Monoclinic NaCuH2O2 from first principles

This crystal was modelled from KLiH2O2 (C2; itself made from LiOH by substitution) by replacing Li by Cu, then replacing K by Na.

Structure relaxed by PBEsol in our DFT code. Also run on that structure: the hybrid HSE06 (our DFT code) and local-orbital PBE+U+D3(BJ) (SIESTA; U = 5.5 eV on Cu 3d).

Computing times, on virtual CPUs of a shared Intel Xeon (Granite Rapids) server
Method | k-points | One run
PBEsol (our DFT code) | 6×6×7 | 28 s on 1 CPU
PBE+U+D3(BJ) (SIESTA) | 6×6×7 | not given
r2SCAN (our DFT code) | 6×6×7 | 2.4 min on 1 CPU
HSE06 (our DFT code) | 3×3×4 | 26 s on 1 CPU
One run is the wall time to compute the 6-atom cell from scratch, at fixed geometry with those k-points, plus any analysis of its bands, orbitals and charges, which differs between methods.

A machine-learned potential finds that this structure, once disturbed, distorts and gains at least 21 meV per atom.

The crystal is monoclinic (C2). Its primitive cell in JSON:
{"lattice_angstrom": [[3.3825, -2.8913, 0.4557], [3.3825, 2.8913, 0.4557], [0.5118, 0.0, 3.4222]], "species": ["H", "H", "Cu", "O", "O", "Na"], "fractional": [[0.2549, 0.2539, 0.0433], [0.7461, 0.7451, 0.9567], [0.8264, 0.1736, 0.5], [0.0986, 0.4114, 0.1561], [0.5886, 0.9014, 0.8439], [0.3078, 0.6922, 0.5]]}

Na has 2 H at 2.41 and 4 O at 2.32 to 2.42 Å.

Property | Method and value
Band gap (eV) | PBEsol gives 1.95, HSE06 gives 3.64, PBE+U+D3(BJ) gives 2.28
Formation energy (eV/atom) | PBEsol gives −0.969
Volume per atom (Å³) | PBEsol gives 10.93
Harmonic-mean electron mass (m_e) | PBEsol gives 1.107, PBE+U+D3(BJ) gives 0.891
Harmonic-mean hole mass (m_e) | PBEsol gives 2.69
Highest TO phonon at Γ (cm⁻¹) | PBEsol gives 3433

In PBEsol the gap is indirect; the valence edge is mainly Cu d and O p.

At 0 K, PBEsol finds it unstable against strain.